Relaxed structures: Hg3Zn5S5Se3

Biaxial strain was applied to Hg3Zn5S5Se3 in the (0001) plane. Positive strain is tensile. Indices refer to the conventional cell of the ordered crystal (P3m1). The atoms and the rest of the lattice relaxed, so that the only stress is the imposed one.

Hg3Zn5S5Se3 (P3m1), relaxed in r2SCAN+rVV10:
{"group": "P3m1", "cell": {"a": 3.965, "c": 26.607}, "sites": [["Hg", "1a", 0, 0, 0.2469], ["Hg", "1b", "1/3", "2/3", 0.0009], ["Hg", "1c", "2/3", "1/3", 0.3924], ["S", "1b", "1/3", "2/3", 0.0949], ["S", "1b", "1/3", "2/3", 0.5996], ["S", "1c", "2/3", "1/3", 0.2071], ["S", "1c", "2/3", "1/3", 0.4864], ["S", "1c", "2/3", "1/3", 0.8364], ["Se", "1a", 0, 0, 0.3448], ["Se", "1a", 0, 0, 0.7172], ["Se", "1a", 0, 0, 0.9536], ["Zn", "1a", 0, 0, 0.6257], ["Zn", "1a", 0, 0, 0.8625], ["Zn", "1b", "1/3", "2/3", 0.5122], ["Zn", "1c", "2/3", "1/3", 0.1203], ["Zn", "1c", "2/3", "1/3", 0.7493]]}

Hg3Zn5S5Se3 (P3m1), -2.4% biaxial strain in the (0001) plane, relaxed in r2SCAN:
{"group": "P3m1", "cell": {"a": 3.893, "c": 27.155}, "sites": [["Hg", "1a", 0, 0, 0.2486], ["Hg", "1b", "1/3", "2/3", 0.0019], ["Hg", "1c", "2/3", "1/3", 0.394], ["S", "1b", "1/3", "2/3", 0.0936], ["S", "1b", "1/3", "2/3", 0.599], ["S", "1c", "2/3", "1/3", 0.2059], ["S", "1c", "2/3", "1/3", 0.486], ["S", "1c", "2/3", "1/3", 0.8352], ["Se", "1a", 0, 0, 0.3443], ["Se", "1a", 0, 0, 0.7163], ["Se", "1a", 0, 0, 0.9522], ["Zn", "1a", 0, 0, 0.6266], ["Zn", "1a", 0, 0, 0.8627], ["Zn", "1b", "1/3", "2/3", 0.5133], ["Zn", "1c", "2/3", "1/3", 0.121], ["Zn", "1c", "2/3", "1/3", 0.7498]]}

Hg3Zn5S5Se3 (P3m1), -2.4% biaxial strain in the (0001) plane, relaxed in PBEsol:
{"group": "P3m1", "cell": {"a": 3.868, "c": 26.971}, "sites": [["Hg", "1a", 0, 0, 0.2485], ["Hg", "1b", "1/3", "2/3", 0.0023], ["Hg", "1c", "2/3", "1/3", 0.3938], ["S", "1b", "1/3", "2/3", 0.0937], ["S", "1b", "1/3", "2/3", 0.5988], ["S", "1c", "2/3", "1/3", 0.2063], ["S", "1c", "2/3", "1/3", 0.4857], ["S", "1c", "2/3", "1/3", 0.8355], ["Se", "1a", 0, 0, 0.3442], ["Se", "1a", 0, 0, 0.7162], ["Se", "1a", 0, 0, 0.9526], ["Zn", "1a", 0, 0, 0.6262], ["Zn", "1a", 0, 0, 0.8627], ["Zn", "1b", "1/3", "2/3", 0.5129], ["Zn", "1c", "2/3", "1/3", 0.1212], ["Zn", "1c", "2/3", "1/3", 0.7498]]}

Hg3Zn5S5Se3 (P3m1), -2.4% biaxial strain in the (0001) plane, relaxed in r2SCAN+rVV10:
{"group": "P3m1", "cell": {"a": 3.87, "c": 27.09}, "sites": [["Hg", "1a", 0, 0, 0.2489], ["Hg", "1b", "1/3", "2/3", 0.0021], ["Hg", "1c", "2/3", "1/3", 0.3943], ["S", "1b", "1/3", "2/3", 0.0935], ["S", "1b", "1/3", "2/3", 0.5989], ["S", "1c", "2/3", "1/3", 0.2058], ["S", "1c", "2/3", "1/3", 0.486], ["S", "1c", "2/3", "1/3", 0.8351], ["Se", "1a", 0, 0, 0.3442], ["Se", "1a", 0, 0, 0.7161], ["Se", "1a", 0, 0, 0.952], ["Zn", "1a", 0, 0, 0.6266], ["Zn", "1a", 0, 0, 0.8627], ["Zn", "1b", "1/3", "2/3", 0.5134], ["Zn", "1c", "2/3", "1/3", 0.121], ["Zn", "1c", "2/3", "1/3", 0.7499]]}

Hg3Zn5S5Se3 (P3m1), -2.4% biaxial strain in the (0001) plane, relaxed in HSE06:
{"group": "P3m1", "cell": {"a": 3.921, "c": 27.109}, "sites": [["Hg", "1a", 0, 0, 0.2479], ["Hg", "1b", "1/3", "2/3", 0.0018], ["Hg", "1c", "2/3", "1/3", 0.392], ["S", "1b", "1/3", "2/3", 0.094], ["S", "1b", "1/3", "2/3", 0.5983], ["S", "1c", "2/3", "1/3", 0.2074], ["S", "1c", "2/3", "1/3", 0.4843], ["S", "1c", "2/3", "1/3", 0.8363], ["Se", "1a", 0, 0, 0.3442], ["Se", "1a", 0, 0, 0.7165], ["Se", "1a", 0, 0, 0.9542], ["Zn", "1a", 0, 0, 0.626], ["Zn", "1a", 0, 0, 0.8638], ["Zn", "1b", "1/3", "2/3", 0.5119], ["Zn", "1c", "2/3", "1/3", 0.1214], ["Zn", "1c", "2/3", "1/3", 0.7501]]}

Hg3Zn5S5Se3 (P3m1), -1.2% biaxial strain in the (0001) plane, relaxed in r2SCAN:
{"group": "P3m1", "cell": {"a": 3.941, "c": 26.918}, "sites": [["Hg", "1a", 0, 0, 0.2476], ["Hg", "1b", "1/3", "2/3", 0.0013], ["Hg", "1c", "2/3", "1/3", 0.393], ["S", "1b", "1/3", "2/3", 0.0943], ["S", "1b", "1/3", "2/3", 0.5993], ["S", "1c", "2/3", "1/3", 0.2066], ["S", "1c", "2/3", "1/3", 0.4862], ["S", "1c", "2/3", "1/3", 0.8359], ["Se", "1a", 0, 0, 0.3446], ["Se", "1a", 0, 0, 0.7168], ["Se", "1a", 0, 0, 0.953], ["Zn", "1a", 0, 0, 0.6262], ["Zn", "1a", 0, 0, 0.8627], ["Zn", "1b", "1/3", "2/3", 0.5128], ["Zn", "1c", "2/3", "1/3", 0.1206], ["Zn", "1c", "2/3", "1/3", 0.7496]]}

Hg3Zn5S5Se3 (P3m1), -1.2% biaxial strain in the (0001) plane, relaxed in PBEsol:
{"group": "P3m1", "cell": {"a": 3.915, "c": 26.734}, "sites": [["Hg", "1a", 0, 0, 0.2476], ["Hg", "1b", "1/3", "2/3", 0.0017], ["Hg", "1c", "2/3", "1/3", 0.3929], ["S", "1b", "1/3", "2/3", 0.0943], ["S", "1b", "1/3", "2/3", 0.5992], ["S", "1c", "2/3", "1/3", 0.2069], ["S", "1c", "2/3", "1/3", 0.4859], ["S", "1c", "2/3", "1/3", 0.8361], ["Se", "1a", 0, 0, 0.3445], ["Se", "1a", 0, 0, 0.7167], ["Se", "1a", 0, 0, 0.9533], ["Zn", "1a", 0, 0, 0.6258], ["Zn", "1a", 0, 0, 0.8625], ["Zn", "1b", "1/3", "2/3", 0.5124], ["Zn", "1c", "2/3", "1/3", 0.1209], ["Zn", "1c", "2/3", "1/3", 0.7495]]}

Hg3Zn5S5Se3 (P3m1), -1.2% biaxial strain in the (0001) plane, relaxed in r2SCAN+rVV10:
{"group": "P3m1", "cell": {"a": 3.918, "c": 26.84}, "sites": [["Hg", "1a", 0, 0, 0.2478], ["Hg", "1b", "1/3", "2/3", 0.0015], ["Hg", "1c", "2/3", "1/3", 0.3933], ["S", "1b", "1/3", "2/3", 0.0942], ["S", "1b", "1/3", "2/3", 0.5992], ["S", "1c", "2/3", "1/3", 0.2065], ["S", "1c", "2/3", "1/3", 0.4862], ["S", "1c", "2/3", "1/3", 0.8358], ["Se", "1a", 0, 0, 0.3445], ["Se", "1a", 0, 0, 0.7166], ["Se", "1a", 0, 0, 0.9528], ["Zn", "1a", 0, 0, 0.6262], ["Zn", "1a", 0, 0, 0.8627], ["Zn", "1b", "1/3", "2/3", 0.5128], ["Zn", "1c", "2/3", "1/3", 0.1205], ["Zn", "1c", "2/3", "1/3", 0.7496]]}

Hg3Zn5S5Se3 (P3m1), -1.2% biaxial strain in the (0001) plane, relaxed in HSE06:
{"group": "P3m1", "cell": {"a": 3.969, "c": 26.885}, "sites": [["Hg", "1a", 0, 0, 0.2471], ["Hg", "1b", "1/3", "2/3", 0.0013], ["Hg", "1c", "2/3", "1/3", 0.3912], ["S", "1b", "1/3", "2/3", 0.0946], ["S", "1b", "1/3", "2/3", 0.5987], ["S", "1c", "2/3", "1/3", 0.208], ["S", "1c", "2/3", "1/3", 0.4846], ["S", "1c", "2/3", "1/3", 0.8369], ["Se", "1a", 0, 0, 0.3446], ["Se", "1a", 0, 0, 0.717], ["Se", "1a", 0, 0, 0.9549], ["Zn", "1a", 0, 0, 0.6257], ["Zn", "1a", 0, 0, 0.8636], ["Zn", "1b", "1/3", "2/3", 0.5114], ["Zn", "1c", "2/3", "1/3", 0.1211], ["Zn", "1c", "2/3", "1/3", 0.7498]]}

Hg3Zn5S5Se3 (P3m1), +1.2% biaxial strain in the (0001) plane, relaxed in r2SCAN:
{"group": "P3m1", "cell": {"a": 4.037, "c": 26.471}, "sites": [["Hg", "1a", 0, 0, 0.2459], ["Hg", "1b", "1/3", "2/3", 0.0001], ["Hg", "1c", "2/3", "1/3", 0.3911], ["S", "1b", "1/3", "2/3", 0.0954], ["S", "1b", "1/3", "2/3", 0.5999], ["S", "1c", "2/3", "1/3", 0.2079], ["S", "1c", "2/3", "1/3", 0.4865], ["S", "1c", "2/3", "1/3", 0.8371], ["Se", "1a", 0, 0, 0.3453], ["Se", "1a", 0, 0, 0.7178], ["Se", "1a", 0, 0, 0.9545], ["Zn", "1a", 0, 0, 0.6254], ["Zn", "1a", 0, 0, 0.8624], ["Zn", "1b", "1/3", "2/3", 0.5118], ["Zn", "1c", "2/3", "1/3", 0.1202], ["Zn", "1c", "2/3", "1/3", 0.749]]}

Hg3Zn5S5Se3 (P3m1), +1.2% biaxial strain in the (0001) plane, relaxed in PBEsol:
{"group": "P3m1", "cell": {"a": 4.011, "c": 26.269}, "sites": [["Hg", "1a", 0, 0, 0.2457], ["Hg", "1b", "1/3", "2/3", 0.0005], ["Hg", "1c", "2/3", "1/3", 0.391], ["S", "1b", "1/3", "2/3", 0.0955], ["S", "1b", "1/3", "2/3", 0.5999], ["S", "1c", "2/3", "1/3", 0.2082], ["S", "1c", "2/3", "1/3", 0.4863], ["S", "1c", "2/3", "1/3", 0.8375], ["Se", "1a", 0, 0, 0.3452], ["Se", "1a", 0, 0, 0.7179], ["Se", "1a", 0, 0, 0.9549], ["Zn", "1a", 0, 0, 0.625], ["Zn", "1a", 0, 0, 0.8622], ["Zn", "1b", "1/3", "2/3", 0.5114], ["Zn", "1c", "2/3", "1/3", 0.1203], ["Zn", "1c", "2/3", "1/3", 0.749]]}

Hg3Zn5S5Se3 (P3m1), +1.2% biaxial strain in the (0001) plane, relaxed in r2SCAN+rVV10:
{"group": "P3m1", "cell": {"a": 4.013, "c": 26.375}, "sites": [["Hg", "1a", 0, 0, 0.246], ["Hg", "1b", "1/3", "2/3", 0.0003], ["Hg", "1c", "2/3", "1/3", 0.3914], ["S", "1b", "1/3", "2/3", 0.0954], ["S", "1b", "1/3", "2/3", 0.5999], ["S", "1c", "2/3", "1/3", 0.2078], ["S", "1c", "2/3", "1/3", 0.4866], ["S", "1c", "2/3", "1/3", 0.8371], ["Se", "1a", 0, 0, 0.3452], ["Se", "1a", 0, 0, 0.7177], ["Se", "1a", 0, 0, 0.9544], ["Zn", "1a", 0, 0, 0.6253], ["Zn", "1a", 0, 0, 0.8623], ["Zn", "1b", "1/3", "2/3", 0.5117], ["Zn", "1c", "2/3", "1/3", 0.1201], ["Zn", "1c", "2/3", "1/3", 0.749]]}

Hg3Zn5S5Se3 (P3m1), +1.2% biaxial strain in the (0001) plane, relaxed in HSE06:
{"group": "P3m1", "cell": {"a": 4.066, "c": 26.448}, "sites": [["Hg", "1a", 0, 0, 0.2455], ["Hg", "1b", "1/3", "2/3", 0], ["Hg", "1c", "2/3", "1/3", 0.3893], ["S", "1b", "1/3", "2/3", 0.0955], ["S", "1b", "1/3", "2/3", 0.5993], ["S", "1c", "2/3", "1/3", 0.2092], ["S", "1c", "2/3", "1/3", 0.4849], ["S", "1c", "2/3", "1/3", 0.8381], ["Se", "1a", 0, 0, 0.3453], ["Se", "1a", 0, 0, 0.7181], ["Se", "1a", 0, 0, 0.9564], ["Zn", "1a", 0, 0, 0.625], ["Zn", "1a", 0, 0, 0.8634], ["Zn", "1b", "1/3", "2/3", 0.5105], ["Zn", "1c", "2/3", "1/3", 0.1207], ["Zn", "1c", "2/3", "1/3", 0.7493]]}

Hg3Zn5S5Se3 (P3m1), +2.4% biaxial strain in the (0001) plane, relaxed in r2SCAN:
{"group": "P3m1", "cell": {"a": 4.085, "c": 26.253}, "sites": [["Hg", "1a", 0, 0, 0.245], ["Hg", "1b", "1/3", "2/3", 0.9995], ["Hg", "1c", "2/3", "1/3", 0.3901], ["S", "1b", "1/3", "2/3", 0.0959], ["S", "1b", "1/3", "2/3", 0.6002], ["S", "1c", "2/3", "1/3", 0.2086], ["S", "1c", "2/3", "1/3", 0.4866], ["S", "1c", "2/3", "1/3", 0.8377], ["Se", "1a", 0, 0, 0.3456], ["Se", "1a", 0, 0, 0.7183], ["Se", "1a", 0, 0, 0.9553], ["Zn", "1a", 0, 0, 0.6251], ["Zn", "1a", 0, 0, 0.8624], ["Zn", "1b", "1/3", "2/3", 0.5113], ["Zn", "1c", "2/3", "1/3", 0.1201], ["Zn", "1c", "2/3", "1/3", 0.7488]]}

Hg3Zn5S5Se3 (P3m1), +2.4% biaxial strain in the (0001) plane, relaxed in PBEsol:
{"group": "P3m1", "cell": {"a": 4.058, "c": 26.042}, "sites": [["Hg", "1a", 0, 0, 0.2448], ["Hg", "1b", "1/3", "2/3", 0.9998], ["Hg", "1c", "2/3", "1/3", 0.39], ["S", "1b", "1/3", "2/3", 0.096], ["S", "1b", "1/3", "2/3", 0.6002], ["S", "1c", "2/3", "1/3", 0.2089], ["S", "1c", "2/3", "1/3", 0.4864], ["S", "1c", "2/3", "1/3", 0.8381], ["Se", "1a", 0, 0, 0.3455], ["Se", "1a", 0, 0, 0.7184], ["Se", "1a", 0, 0, 0.9557], ["Zn", "1a", 0, 0, 0.6247], ["Zn", "1a", 0, 0, 0.8622], ["Zn", "1b", "1/3", "2/3", 0.5109], ["Zn", "1c", "2/3", "1/3", 0.1201], ["Zn", "1c", "2/3", "1/3", 0.7488]]}

Hg3Zn5S5Se3 (P3m1), +2.4% biaxial strain in the (0001) plane, relaxed in r2SCAN+rVV10:
{"group": "P3m1", "cell": {"a": 4.061, "c": 26.146}, "sites": [["Hg", "1a", 0, 0, 0.2451], ["Hg", "1b", "1/3", "2/3", 0.9997], ["Hg", "1c", "2/3", "1/3", 0.3904], ["S", "1b", "1/3", "2/3", 0.096], ["S", "1b", "1/3", "2/3", 0.6002], ["S", "1c", "2/3", "1/3", 0.2085], ["S", "1c", "2/3", "1/3", 0.4868], ["S", "1c", "2/3", "1/3", 0.8378], ["Se", "1a", 0, 0, 0.3455], ["Se", "1a", 0, 0, 0.7183], ["Se", "1a", 0, 0, 0.9552], ["Zn", "1a", 0, 0, 0.6249], ["Zn", "1a", 0, 0, 0.8622], ["Zn", "1b", "1/3", "2/3", 0.5112], ["Zn", "1c", "2/3", "1/3", 0.1199], ["Zn", "1c", "2/3", "1/3", 0.7488]]}

Hg3Zn5S5Se3 (P3m1), +2.4% biaxial strain in the (0001) plane, relaxed in HSE06:
{"group": "P3m1", "cell": {"a": 4.114, "c": 26.236}, "sites": [["Hg", "1a", 0, 0, 0.2447], ["Hg", "1b", "1/3", "2/3", 0.9994], ["Hg", "1c", "2/3", "1/3", 0.3884], ["S", "1b", "1/3", "2/3", 0.096], ["S", "1b", "1/3", "2/3", 0.5996], ["S", "1c", "2/3", "1/3", 0.2098], ["S", "1c", "2/3", "1/3", 0.485], ["S", "1c", "2/3", "1/3", 0.8387], ["Se", "1a", 0, 0, 0.3456], ["Se", "1a", 0, 0, 0.7186], ["Se", "1a", 0, 0, 0.9571], ["Zn", "1a", 0, 0, 0.6247], ["Zn", "1a", 0, 0, 0.8633], ["Zn", "1b", "1/3", "2/3", 0.51], ["Zn", "1c", "2/3", "1/3", 0.1205], ["Zn", "1c", "2/3", "1/3", 0.7491]]}

Hg3Zn5S5Se3 (P3m1), +2.4% biaxial strain in the (0001) plane, other dimensions held, relaxed in r2SCAN:
{"group": "P3m1", "cell": {"a": 4.085, "c": 26.695}, "sites": [["Hg", "1a", 0, 0, 0.2456], ["Hg", "1b", "1/3", "2/3", 0.9998], ["Hg", "1c", "2/3", "1/3", 0.3905], ["S", "1b", "1/3", "2/3", 0.0953], ["S", "1b", "1/3", "2/3", 0.5997], ["S", "1c", "2/3", "1/3", 0.2082], ["S", "1c", "2/3", "1/3", 0.4861], ["S", "1c", "2/3", "1/3", 0.8372], ["Se", "1a", 0, 0, 0.3453], ["Se", "1a", 0, 0, 0.718], ["Se", "1a", 0, 0, 0.955], ["Zn", "1a", 0, 0, 0.6256], ["Zn", "1a", 0, 0, 0.8628], ["Zn", "1b", "1/3", "2/3", 0.5117], ["Zn", "1c", "2/3", "1/3", 0.1205], ["Zn", "1c", "2/3", "1/3", 0.7492]]}

Hg3Zn5S5Se3 (P3m1), +2.4% biaxial strain in the (0001) plane, other dimensions held, relaxed in PBEsol:
{"group": "P3m1", "cell": {"a": 4.058, "c": 26.5}, "sites": [["Hg", "1a", 0, 0, 0.2454], ["Hg", "1b", "1/3", "2/3", 0.0002], ["Hg", "1c", "2/3", "1/3", 0.3903], ["S", "1b", "1/3", "2/3", 0.0954], ["S", "1b", "1/3", "2/3", 0.5996], ["S", "1c", "2/3", "1/3", 0.2085], ["S", "1c", "2/3", "1/3", 0.4857], ["S", "1c", "2/3", "1/3", 0.8376], ["Se", "1a", 0, 0, 0.3452], ["Se", "1a", 0, 0, 0.718], ["Se", "1a", 0, 0, 0.9555], ["Zn", "1a", 0, 0, 0.6252], ["Zn", "1a", 0, 0, 0.8627], ["Zn", "1b", "1/3", "2/3", 0.5112], ["Zn", "1c", "2/3", "1/3", 0.1206], ["Zn", "1c", "2/3", "1/3", 0.7492]]}

Hg3Zn5S5Se3 (P3m1), +2.4% biaxial strain in the (0001) plane, other dimensions held, relaxed in r2SCAN+rVV10:
{"group": "P3m1", "cell": {"a": 4.061, "c": 26.607}, "sites": [["Hg", "1a", 0, 0, 0.2458], ["Hg", "1b", "1/3", "2/3", 0], ["Hg", "1c", "2/3", "1/3", 0.3907], ["S", "1b", "1/3", "2/3", 0.0954], ["S", "1b", "1/3", "2/3", 0.5997], ["S", "1c", "2/3", "1/3", 0.2081], ["S", "1c", "2/3", "1/3", 0.4861], ["S", "1c", "2/3", "1/3", 0.8372], ["Se", "1a", 0, 0, 0.3452], ["Se", "1a", 0, 0, 0.7179], ["Se", "1a", 0, 0, 0.9549], ["Zn", "1a", 0, 0, 0.6255], ["Zn", "1a", 0, 0, 0.8628], ["Zn", "1b", "1/3", "2/3", 0.5116], ["Zn", "1c", "2/3", "1/3", 0.1204], ["Zn", "1c", "2/3", "1/3", 0.7491]]}

Hg3Zn5S5Se3 (P3m1), +2.4% biaxial strain in the (0001) plane, other dimensions held, relaxed in HSE06:
{"group": "P3m1", "cell": {"a": 4.114, "c": 26.666}, "sites": [["Hg", "1a", 0, 0, 0.2453], ["Hg", "1b", "1/3", "2/3", 0.9997], ["Hg", "1c", "2/3", "1/3", 0.3886], ["S", "1b", "1/3", "2/3", 0.0954], ["S", "1b", "1/3", "2/3", 0.5991], ["S", "1c", "2/3", "1/3", 0.2095], ["S", "1c", "2/3", "1/3", 0.4844], ["S", "1c", "2/3", "1/3", 0.8382], ["Se", "1a", 0, 0, 0.3454], ["Se", "1a", 0, 0, 0.7182], ["Se", "1a", 0, 0, 0.9568], ["Zn", "1a", 0, 0, 0.6251], ["Zn", "1a", 0, 0, 0.8638], ["Zn", "1b", "1/3", "2/3", 0.5104], ["Zn", "1c", "2/3", "1/3", 0.121], ["Zn", "1c", "2/3", "1/3", 0.7494]]}
